Monoclinic K2Na2PbO4 from first principles

K2Na2PbO4 was modelled from K2Li2PbO4 (C2/m) by replacing Li by Na.

We optimised the atoms and lattice with plane-wave HSE06 in our DFT code, keeping the symmetry. We then ran RPA@r2SCAN (VASP) on the result. For comparison we relaxed it with r2SCAN (our DFT code).

Computing times, on virtual CPUs of a shared AMD EPYC server
Method | k-points | One run
HSE06 (our DFT code) | 10×10×6 | 45 s on 12 CPUs
r2SCAN (our DFT code) | 10×10×6 | 2.5 min on 1 CPU
rSCAN (VASP) | 10×10×6 | not given
TASK (VASP) | 10×10×6 | not given
ωB97X (VASP) | 4×4×3 | not given
RPA@r2SCAN (VASP) | n/a | not given
One run is the wall time to compute the 9-atom cell from scratch, at fixed geometry with those k-points, plus any analysis of its bands, orbitals and charges, which differs between methods. The RPA's time for a cell covers about twenty starts of its program, on the primitive cell and several k-meshes, which count as one run.

An atom moved by 1.1 Å as the cell relaxed, so its bonds may not be those that it was built with. The cell's proportions changed by 75% as it relaxed. Spin-orbit coupling is left out of the properties listed below, though the crystal holds Pb. The RPA's numerical error is about 5 meV per atom in a crystal with a clear gap and 15 in one without, or at times three times that, so it doesn't resolve smaller differences.

The crystal is monoclinic (C2/m). Its primitive cell in POSCAR format:
K2Na2PbO4
1.0
0 -3.5397 0
-6.6955 1.7698 1.8541
4.2386 0 -7.594
Na O K Pb
2 4 2 1
Direct
0.6442 0.2884 0.9066
0.3558 0.7116 0.0934
0.8049 0.6098 0.889
0.1951 0.3902 0.111
0.437 0.874 0.773
0.563 0.126 0.227
0.8173 0.6347 0.4301
0.1827 0.3653 0.5699
0 0 0

Property | Method and value
Band gap (eV) | HSE06 gives 2.30, r2SCAN gives 1.47
Formation energy (eV/atom) | HSE06 gives −1.189, r2SCAN gives −1.382, RPA@r2SCAN gives −1.411
Volume per atom (Å³) | HSE06 gives 16.91, r2SCAN gives 16.91
Harmonic-mean electron mass (m_e) | r2SCAN gives 0.387

ωB97X typically makes a semiconductor's gap 4.2 eV too wide. The hybrid ωB97X in the program VASP disagrees on the band gap, giving 6.70 eV. TASK in the program VASP disagrees on the harmonic-mean electron mass, giving 0.682 m_e.

At 0 K, PBEsol in our DFT code finds no imaginary vibration at the zone centre.